Relaxed structures: HfZrC2

Biaxial strain was applied to HfZrC2 in the (11-20) plane. Positive strain is tensile. Indices refer to the conventional cell of the ordered crystal (R-3m). On the cubic axes of the simpler crystal in which Zr and Hf aren't told apart, (11-20) is of the type {110}. The atoms and the rest of the lattice relaxed, so that the only stress is the imposed one.

HfZrC2 (R-3m), +0.8% biaxial strain in the (11-20) plane, relaxed in PBEsol (VASP):
{"group": "C2/m", "cell": {"a": 5.726, "b": 3.266, "c": 5.726, "beta": 109.47}, "sites": [["C", "4i", 0.2487, 0.5, 0.2462], ["Hf", "2a", 0, 0, 0], ["Zr", "2d", 0, 0.5, 0.5]]}

HfZrC2 (R-3m), +1.6% biaxial strain in the (11-20) plane, relaxed in PBEsol (VASP):
{"group": "C2/m", "cell": {"a": 5.772, "b": 3.253, "c": 5.772, "beta": 109.47}, "sites": [["C", "4i", 0.2487, 0.5, 0.2462], ["Hf", "2a", 0, 0, 0], ["Zr", "2d", 0, 0.5, 0.5]]}

HfZrC2 (R-3m), +2.4% biaxial strain in the (11-20) plane, relaxed in PBEsol (VASP):
{"group": "C2/m", "cell": {"a": 5.817, "b": 3.241, "c": 5.817, "beta": 109.47}, "sites": [["C", "4i", 0.2487, 0.5, 0.2461], ["Hf", "2a", 0, 0, 0], ["Zr", "2d", 0, 0.5, 0.5]]}

HfZrC2 (R-3m), +2.4% biaxial strain in the (11-20) plane, other dimensions held, relaxed in PBEsol (VASP):
{"group": "C2/m", "cell": {"a": 5.817, "b": 3.28, "c": 5.817, "beta": 109.47}, "sites": [["C", "4i", 0.2487, 0.5, 0.2461], ["Hf", "2a", 0, 0, 0], ["Zr", "2d", 0, 0.5, 0.5]]}
